Relaxed structures: Ga5AsSb4

In Ga5AsSb4, a fraction x of the Ga atoms was replaced by Al. Every composition used one cell of 10 atoms with 5 of these sites, and the atoms and the lattice relaxed.

Ga5AsSb4 (Cm), relaxed in r2SCAN (VASP):
{"group": "Cm", "cell": {"a": 14.159, "b": 4.28, "c": 10.457, "beta": 119.59}, "sites": [["As", "2a", 0.301, 0.5, 0.4506], ["Ga", "2a", 0.1111, 0.5, 0.4015], ["Ga", "2a", 0.1975, 0, 0.8023], ["Ga", "2a", 0.3024, 0.5, 0.2152], ["Ga", "2a", 0.3914, 0, 0.5843], ["Ga", "2a", 0.4975, 0.5, 0.9967], ["Sb", "2a", 0.003, 0, 0.2532], ["Sb", "2a", 0.0976, 0.5, 0.6461], ["Sb", "2a", 0.2021, 0, 0.0583], ["Sb", "2a", 0.3965, 0, 0.8419]]}

Ga5AsSb4 (Cm), relaxed in LAK (VASP):
{"group": "Cm", "cell": {"a": 14.453, "b": 4.36, "c": 10.681, "beta": 119.61}, "sites": [["As", "2a", 0.1993, 0, 0.5501], ["Ga", "2a", 0.0019, 0, 0.0033], ["Ga", "2a", 0.109, 0.5, 0.4153], ["Ga", "2a", 0.197, 0, 0.7841], ["Ga", "2a", 0.3029, 0.5, 0.1975], ["Ga", "2a", 0.3887, 0, 0.5984], ["Sb", "2a", 0.1039, 0.5, 0.1581], ["Sb", "2a", 0.2977, 0.5, 0.9417], ["Sb", "2a", 0.4029, 0, 0.3543], ["Sb", "2a", 0.4968, 0.5, 0.7473]]}

AlGa4AsSb4 (Cm), relaxed in r2SCAN (VASP):
{"group": "Cm", "cell": {"a": 14.18, "b": 4.286, "c": 10.478, "beta": 119.53}, "sites": [["Al", "2a", 0.4973, 0.5, 0.9965], ["As", "2a", 0.3007, 0.5, 0.4499], ["Ga", "2a", 0.1113, 0.5, 0.4028], ["Ga", "2a", 0.1972, 0, 0.8021], ["Ga", "2a", 0.303, 0.5, 0.2155], ["Ga", "2a", 0.391, 0, 0.583], ["Sb", "2a", 0.0034, 0, 0.2547], ["Sb", "2a", 0.0974, 0.5, 0.6467], ["Sb", "2a", 0.203, 0, 0.0589], ["Sb", "2a", 0.3956, 0, 0.8398]]}

AlGa4AsSb4 (Cm), relaxed in PBEsol (VASP):
{"group": "Cm", "cell": {"a": 14.137, "b": 4.276, "c": 10.447, "beta": 119.55}, "sites": [["Al", "2a", 0.4972, 0.5, 0.9964], ["As", "2a", 0.3009, 0.5, 0.4502], ["Ga", "2a", 0.1114, 0.5, 0.4029], ["Ga", "2a", 0.1969, 0, 0.8021], ["Ga", "2a", 0.3032, 0.5, 0.2157], ["Ga", "2a", 0.391, 0, 0.5827], ["Sb", "2a", 0.0035, 0, 0.2551], ["Sb", "2a", 0.0973, 0.5, 0.6466], ["Sb", "2a", 0.2034, 0, 0.0591], ["Sb", "2a", 0.3952, 0, 0.8391]]}

AlGa4AsSb4 (Cm), relaxed in LAK (VASP):
{"group": "Cm", "cell": {"a": 14.45, "b": 4.364, "c": 10.683, "beta": 119.58}, "sites": [["Al", "2a", 0.497, 0.5, 0.9958], ["As", "2a", 0.301, 0.5, 0.45], ["Ga", "2a", 0.1117, 0.5, 0.4021], ["Ga", "2a", 0.1969, 0, 0.8028], ["Ga", "2a", 0.3033, 0.5, 0.216], ["Ga", "2a", 0.3914, 0, 0.5842], ["Sb", "2a", 0.0034, 0, 0.253], ["Sb", "2a", 0.0976, 0.5, 0.6461], ["Sb", "2a", 0.202, 0, 0.0588], ["Sb", "2a", 0.3958, 0, 0.8412]]}

Al3Ga2AsSb4 (Cm), relaxed in PBEsol (VASP):
{"group": "Cm", "cell": {"a": 14.188, "b": 4.291, "c": 10.477, "beta": 119.62}, "sites": [["Al", "2a", 0.1119, 0.5, 0.4002], ["Al", "2a", 0.1967, 0, 0.802], ["Al", "2a", 0.3025, 0.5, 0.2172], ["As", "2a", 0.3023, 0.5, 0.4529], ["Ga", "2a", 0.392, 0, 0.5859], ["Ga", "2a", 0.4973, 0.5, 0.9955], ["Sb", "2a", 0.0025, 0, 0.2511], ["Sb", "2a", 0.0963, 0.5, 0.6442], ["Sb", "2a", 0.2017, 0, 0.0591], ["Sb", "2a", 0.3968, 0, 0.8419]]}

Al3Ga2AsSb4 (Cm), relaxed in LAK (VASP):
{"group": "Cm", "cell": {"a": 14.438, "b": 4.366, "c": 10.668, "beta": 119.53}, "sites": [["Al", "2a", 0.1117, 0.5, 0.4012], ["Al", "2a", 0.1969, 0, 0.8017], ["Al", "2a", 0.3026, 0.5, 0.2162], ["As", "2a", 0.3, 0.5, 0.4491], ["Ga", "2a", 0.3909, 0, 0.5849], ["Ga", "2a", 0.4982, 0.5, 0.9969], ["Sb", "2a", 0.0032, 0, 0.2534], ["Sb", "2a", 0.0972, 0.5, 0.6454], ["Sb", "2a", 0.2028, 0, 0.0587], ["Sb", "2a", 0.3964, 0, 0.8424]]}

Al4GaAsSb4 (Cm), relaxed in PBEsol (VASP):
{"group": "Cm", "cell": {"a": 14.209, "b": 4.297, "c": 10.499, "beta": 119.56}, "sites": [["Al", "2a", 0.1121, 0.5, 0.4016], ["Al", "2a", 0.1966, 0, 0.8019], ["Al", "2a", 0.3031, 0.5, 0.2175], ["Al", "2a", 0.4973, 0.5, 0.9956], ["As", "2a", 0.3018, 0.5, 0.452], ["Ga", "2a", 0.3915, 0, 0.5843], ["Sb", "2a", 0.003, 0, 0.2529], ["Sb", "2a", 0.0961, 0.5, 0.645], ["Sb", "2a", 0.2029, 0, 0.0596], ["Sb", "2a", 0.3958, 0, 0.8395]]}

Al4GaAsSb4 (Cm), relaxed in LAK (VASP):
{"group": "Cm", "cell": {"a": 14.441, "b": 4.367, "c": 10.673, "beta": 119.51}, "sites": [["Al", "2a", 0.002, 0, 0.0031], ["Al", "2a", 0.1973, 0, 0.7837], ["Al", "2a", 0.303, 0.5, 0.1983], ["Al", "2a", 0.3883, 0, 0.5986], ["As", "2a", 0.2, 0, 0.5509], ["Ga", "2a", 0.1089, 0.5, 0.4151], ["Sb", "2a", 0.1036, 0.5, 0.1578], ["Sb", "2a", 0.2974, 0.5, 0.9413], ["Sb", "2a", 0.4027, 0, 0.3545], ["Sb", "2a", 0.4968, 0.5, 0.7467]]}

Al5AsSb4 (Cm), relaxed in PBEsol (VASP):
{"group": "Cm", "cell": {"a": 14.226, "b": 4.298, "c": 10.511, "beta": 119.58}, "sites": [["Al", "2a", 0.112, 0.5, 0.4019], ["Al", "2a", 0.1972, 0, 0.8022], ["Al", "2a", 0.3029, 0.5, 0.2169], ["Al", "2a", 0.3904, 0, 0.5827], ["Al", "2a", 0.4974, 0.5, 0.9965], ["As", "2a", 0.3017, 0.5, 0.4518], ["Sb", "2a", 0.003, 0, 0.2533], ["Sb", "2a", 0.0965, 0.5, 0.6452], ["Sb", "2a", 0.2026, 0, 0.0592], ["Sb", "2a", 0.3962, 0, 0.8403]]}

Al5AsSb4 (Cm), relaxed in LAK (VASP):
{"group": "Cm", "cell": {"a": 14.438, "b": 4.358, "c": 10.669, "beta": 119.52}, "sites": [["Al", "2a", 0.0024, 0, 0.0033], ["Al", "2a", 0.1097, 0.5, 0.417], ["Al", "2a", 0.1972, 0, 0.7833], ["Al", "2a", 0.3026, 0.5, 0.198], ["Al", "2a", 0.3879, 0, 0.5979], ["As", "2a", 0.1989, 0, 0.5493], ["Sb", "2a", 0.1037, 0.5, 0.159], ["Sb", "2a", 0.2975, 0.5, 0.9412], ["Sb", "2a", 0.4033, 0, 0.3545], ["Sb", "2a", 0.4967, 0.5, 0.7466]]}
